Relaxed structures: Sr3Ti2HfO9

Biaxial strain was applied to Sr3Ti2HfO9 in the (001) plane. Positive strain is tensile. The atoms and the rest of the lattice relaxed, so that the only stress is the imposed one.

Sr3Ti2HfO9 (P4/mmm), +0.75% biaxial strain in the (001) plane, relaxed in PBE (VASP):
{"group": "P4/mmm", "cell": {"a": 4.056, "c": 11.93}, "sites": [["Hf", "1d", 0.5, 0.5, 0.5], ["O", "1c", 0.5, 0.5, 0], ["O", "2e", 0, 0.5, 0.5], ["O", "2h", 0.5, 0.5, 0.3247], ["O", "4i", 0, 0.5, 0.1628], ["Sr", "1a", 0, 0, 0], ["Sr", "2g", 0, 0, 0.3225], ["Ti", "2h", 0.5, 0.5, 0.1631]]}

Sr3Ti2HfO9 (P4/mmm), +1.5% biaxial strain in the (001) plane, relaxed in PBE (VASP):
{"group": "P4/mmm", "cell": {"a": 4.086, "c": 11.886}, "sites": [["Hf", "1d", 0.5, 0.5, 0.5], ["O", "1c", 0.5, 0.5, 0], ["O", "2e", 0, 0.5, 0.5], ["O", "2h", 0.5, 0.5, 0.3246], ["O", "4i", 0, 0.5, 0.1628], ["Sr", "1a", 0, 0, 0], ["Sr", "2g", 0, 0, 0.3223], ["Ti", "2h", 0.5, 0.5, 0.1631]]}

Sr3Ti2HfO9 (P4/mmm), +2.25% biaxial strain in the (001) plane, relaxed in PBE (VASP):
{"group": "P4/mmm", "cell": {"a": 4.116, "c": 11.845}, "sites": [["Hf", "1d", 0.5, 0.5, 0.5], ["O", "1c", 0.5, 0.5, 0], ["O", "2e", 0, 0.5, 0.5], ["O", "2h", 0.5, 0.5, 0.3245], ["O", "4i", 0, 0.5, 0.1628], ["Sr", "1a", 0, 0, 0], ["Sr", "2g", 0, 0, 0.3221], ["Ti", "2h", 0.5, 0.5, 0.1631]]}

Sr3Ti2HfO9 (P4/mmm), +2.25% biaxial strain in the (001) plane, other dimensions held, relaxed in PBE (VASP):
{"group": "P4/mmm", "cell": {"a": 4.116, "c": 11.976}, "sites": [["Hf", "1d", 0.5, 0.5, 0.5], ["O", "1c", 0.5, 0.5, 0], ["O", "2e", 0, 0.5, 0.5], ["O", "2h", 0.5, 0.5, 0.3245], ["O", "4i", 0, 0.5, 0.1629], ["Sr", "1a", 0, 0, 0], ["Sr", "2g", 0, 0, 0.3218], ["Ti", "2h", 0.5, 0.5, 0.1631]]}
